HgGeZn2Te4 (C2/m)

This crystal was modelled from CdSnZn2Te4 (C2/m; itself made from CdTe by substitution) by replacing Cd by Hg, then replacing Sn by Ge.

We optimised the atoms and lattice with plane-wave r2SCAN in VASP, keeping the symmetry. For comparison we relaxed it with PBEsol (GPAW) and the machine-learned potential PET-OMAD-S.

Computing times, on virtual CPUs of a shared AMD EPYC server
Method | k-points | One run
r2SCAN (VASP) | 9×9×5 | not given
r2SCAN (GPAW) | 9×9×5 | 11 min on 8 CPUs
PBEsol (GPAW) | 9×9×5 | 3.8 min on 8 CPUs
HSE06 (VASP) | 5×5×3 | not given
PET-OMAD-S | n/a | under 1 s on 1 CPU
One run is the wall time to compute the 8-atom cell from scratch, at fixed geometry with those k-points, plus any analysis of its bands, orbitals and charges, which differs between methods.

A machine-learned potential finds that this structure, once disturbed, distorts and gains at least 67 meV per atom.

The crystal is monoclinic, C2/m (No. 12), with a = 13.837 Å, b = 4.144 Å, c = 7.215 Å, β = 100.2°. Its sites are Zn 4i (0.7459, 0, 0.249); Hg 2d (0, 1/2, 1/2); Ge 2a (0, 0, 0); Te 4i (0.1367, 0, 0.367), 4i (0.3704, 0, 0.120). Zn has 6 Te at 2.78 to 2.95 Å; Hg has 6 Te at 3.00 to 3.07 Å; Ge has 6 Te at 2.97 Å.

Property | r2SCAN | PBEsol | PET-OMAD-S
Formation energy (eV/atom) | −0.137 | −0.134 | −0.125
Volume per atom (Å³) | 25.45 | 24.35 | 24.40
Bulk modulus (GPa) | n/a | n/a | 56

It has no band gap in r2SCAN.

At 0 K, PET-OMAD-S finds a vibration that is very soft or unstable.